Relaxed structures: Cu2TlTe2

Films of Cu2TlTe2 with (101) faces were cut to different thicknesses. Each has the bulk's composition, and bare surfaces. Indices refer to the conventional cell of the ordered crystal (I4/mmm). The in-plane lattice was held at the bulk's, and all atoms relaxed.

The (101) surface of Cu2TlTe2 (I4/mmm), 3.9 Å film, relaxed in PBE (GPAW):
5
Lattice="4.0285 0 0 -2.0142 8.0817 0 0 0 15.8047" pbc="T T F"
Te 0 6.642 6.564
Cu 2.014 5.426 7.411
Tl 0 1 7.902
Cu 0 4.656 8.394
Te 2.014 3.441 9.241

The (101) surface of Cu2TlTe2 (I4/mmm), 7.8 Å film, relaxed in PBE (GPAW):
10
Lattice="4.0285 0 0 -2.0142 8.0817 0 0 0 19.7047" pbc="T T F"
Te 0 6.519 6.292
Cu 2.014 5.449 7.36
Tl 0 0.578 7.929
Cu 0 5.369 8.936
Te 2.014 3.602 9.111
Te 0 7.48 10.593
Cu 2.014 5.713 10.768
Tl 0 2.423 11.775
Cu 0 5.634 12.344
Te 2.014 4.563 13.413

The (101) surface of Cu2TlTe2 (I4/mmm), 11.7 Å film, relaxed in PBE (GPAW):
15
Lattice="4.0285 0 0 -2.0142 8.0817 0 0 0 23.6046" pbc="T T F"
Te 0 6.438 6.237
Cu 2.014 5.386 7.33
Tl 0 0.526 7.82
Cu 0 5.321 8.857
Te 2.014 3.614 9.18
Te 0 7.459 10.489
Cu 2.014 5.764 10.707
Tl 0 2.001 11.802
Cu 0 6.318 12.897
Te 2.014 4.624 13.115
Te 2.014 0.388 14.425
Cu 2.014 6.762 14.748
Tl 0 3.475 15.784
Cu 0 6.697 16.275
Te 2.014 5.645 17.367
